Relaxed structures: NaBiSe2

One point defect at a time was put into NaBiSe2: Se-on-Bi antisite; Se interstitial. The perfect cell has 32 atoms. Its lattice was held, and the atoms relaxed.

A neutral Se-on-Bi antisite in NaBiSe2 (R3m), 32-atom cell, spin-polarized, relaxed in PBEsol (GPAW):
{"group": "R3m", "cell": {"a": 9.821, "c": 38.289}, "sites": [["Bi", "3a", 0, 0, 0.8741], ["Bi", "9b", 0.0004, 0.5002, 0.8722], ["Bi", "9b", 0.17, 0.34, 0.705], ["Na", "3a", 0, 0, 0.1165], ["Na", "3a", 0, 0, 0.616], ["Na", "9b", 0.1687, 0.3375, 0.9526], ["Na", "9b", 0.1703, 0.3406, 0.449], ["Se", "3a", 0, 0, 0.1933], ["Se", "3a", 0, 0, 0.381], ["Se", "3a", 0, 0, 0.4409], ["Se", "3a", 0, 0, 0.6925], ["Se", "3a", 0, 0, 0.9419], ["Se", "9b", 0.167, 0.3341, 0.273], ["Se", "9b", 0.167, 0.3341, 0.5265], ["Se", "9b", 0.1675, 0.3351, 0.7728], ["Se", "9b", 0.1719, 0.3437, 0.0302]]}

A neutral Se interstitial in NaBiSe2 (R3m), 32-atom cell, spin-polarized, relaxed in PBEsol (GPAW):
{"group": "R3m", "cell": {"a": 9.821, "c": 38.289}, "sites": [["Bi", "3a", 0, 0, 0.3725], ["Bi", "3a", 0, 0, 0.8707], ["Bi", "9b", 0.167, 0.3341, 0.7089], ["Bi", "9b", 0.1682, 0.3365, 0.2035], ["Na", "3a", 0, 0, 0.118], ["Na", "3a", 0, 0, 0.6203], ["Na", "9b", 0.0045, 0.5022, 0.1167], ["Na", "9b", 0.011, 0.5055, 0.6188], ["Se", "3a", 0, 0, 0.1948], ["Se", "3a", 0, 0, 0.2882], ["Se", "3a", 0, 0, 0.4423], ["Se", "3a", 0, 0, 0.6965], ["Se", "3a", 0, 0, 0.9384], ["Se", "9b", 0.0009, 0.5004, 0.4433], ["Se", "9b", 0.0039, 0.5019, 0.6958], ["Se", "9b", 0.1674, 0.3347, 0.5267], ["Se", "9b", 0.17, 0.34, 0.2718]]}
